Y2Cr17C3 (R-3m)

The starting structure is that of Y2Fe17C3 (R-3m), with Fe replaced by Cr.

Method
VASP relaxed the atoms and the lattice in PBE, with PBE PAW potentials (C, Cr_pv, Y_sv), a 520 eV cutoff, Gaussian smearing of 0.1 eV and 4×4×4 k-points along the computed cell's own vectors. The spins are collinear and spin–orbit coupling is left out, so no moment has an orbital part. An atom's moment is the part within a sphere round it, so the atoms' moments needn't add up to the cell's.

Computing times, on virtual CPUs of a shared Intel Xeon server
Method | k-points | Work | Runs | Total CPU time
PBE (VASP) | 4×4×4 | 1 cell of 22 atoms, relaxed | 3 | 2.2 h
A total includes any relaxation, mostly from another method's geometry, and further runs for band edges, spin states, other properties or references, whose cells and meshes can differ.

The PBE formation energy is against the pure elements, each relaxed by the same method, and has no fitted corrections. In a test on known compounds, such values lay typically 0.05 eV per atom from measured enthalpies, and over 0.18 in one case of ten. It doesn't show whether the crystal is stable against other compounds.

Results
Net spin moment of the 22-atom cell: PBE gives 0.00 μB
Formation energy: PBE gives 0.008 eV/atom
Volume: PBE gives 12.53 Å³ per atom

In PBE the state given has no atom with a moment of 0.1 μB or more, and no gap or one of under 0.1 eV. Its spins started with sizes of 3 μB on Cr. The crystal was relaxed from a start with parallel spins. No antiparallel start was tried, and one might keep its moments. The relaxation kept the symmetry of the atoms and their starting spins. Any distortions of under 0.02 Å were then averaged out.

Structure
The crystal is trigonal (R-3m). Its 22-atom cell in POSCAR format:
Y2Cr17C3
1.0
4.3487 2.5107 4.2083
-4.3487 2.5107 4.2083
0 -5.0214 4.2083
C Cr Y
3 17 2
Direct
0.5 0.5 0
0.5 0 0.5
0 0.5 0.5
0 0 0.5
0 0.5 0
0.5 0 0
0.2813 0.7187 0
0.7187 0 0.2813
0 0.2813 0.7187
0.2813 0 0.7187
0 0.7187 0.2813
0.7187 0.2813 0
0.338 0.338 0.8634
0.338 0.8634 0.338
0.8634 0.338 0.338
0.662 0.662 0.1366
0.662 0.1366 0.662
0.1366 0.662 0.662
0.9072 0.9072 0.9072
0.0928 0.0928 0.0928
0.6501 0.6501 0.6501
0.3499 0.3499 0.3499

Spin moments in μB, in the same order of atoms:
PBE: 0.00 0.00 0.00 0.00 0.00 0.00 0.00 0.00 0.00 0.00 0.00 0.00 0.00 0.00 0.00 0.00 0.00 0.00 0.00 0.00 0.00 0.00